Monoclinic TaAu6Ni2 from first principles

This crystal was built from TaPt6Ni2 (C2/m) by replacing Pt by Au.

Method
r2SCAN: meta-GGA DFT (VASP), gave the structure
PBEsol: plane-wave DFT (VASP), relaxed for itself
MACE-MPA-0: machine-learned potential, relaxed for itself

Computing times, on virtual CPUs of a shared Intel Xeon server
Method | k-points | One run
r2SCAN (VASP) | 10×10×4 | not given
r2SCAN (GPAW) | 10×10×4 | 11 min on 8 CPUs
PBEsol (VASP) | 10×10×4 | not given
MACE-MPA-0 | n/a | under 1 s on 1 CPU
One run is the wall time to compute the 9-atom cell from scratch, at fixed geometry with those k-points, plus any analysis of its bands, orbitals and charges, which differs between methods.

The properties listed below are for a state with no moment on Ni. The density of states is a broadened average over interpolated bands, and can be 20% or more from the value at the Fermi level itself.

Structure
data_TaAu6Ni2
_symmetry_space_group_name_H-M 'C2/m'
_symmetry_Int_Tables_number 12
_cell_length_a 9.241
_cell_length_b 3.83
_cell_length_c 8.553
_cell_angle_alpha 90
_cell_angle_beta 107.57
_cell_angle_gamma 90
loop_
_atom_site_label
_atom_site_fract_x
_atom_site_fract_y
_atom_site_fract_z
Ni1 0.6418 0 0.2011
Ta1 0 0 0
Au1 0.0043 0 0.326
Au2 0.3292 0 0.44
Au3 0.3271 0 0.1091

Stability
At 0 K, MACE-MPA-0 finds no imaginary vibration in a supercell of 72 atoms.

Properties
Property | Method and value
Formation energy (eV/atom) | r2SCAN gives −0.012, PBEsol gives −0.048, MACE-MPA-0 gives −0.013
Volume per atom (Å³) | r2SCAN gives 16.04, PBEsol gives 15.58, MACE-MPA-0 gives 16.40
Density of states at E_F (states/eV per atom) | r2SCAN gives 0.38, PBEsol gives 0.39

It has no band gap in r2SCAN. The force field EAM has no result, as it relaxes the crystal to another structure.